Relaxed structures: WRu3

In WRu3, every Ru atom was replaced by Co or Rh. Each began in the structure of WRu3, and the atoms and the lattice relaxed within its symmetry.

WCo3 (P63/mmc), held on the lattice of WRu3, spin-polarized, relaxed in PBEsol (VASP):
{"group": "P6_3/mmc", "cell": {"a": 5.446, "c": 4.325}, "sites": [["Co", "6h", 0.1655, 0.3309, 0.25], ["W", "2d", "1/3", "2/3", 0.75]]}
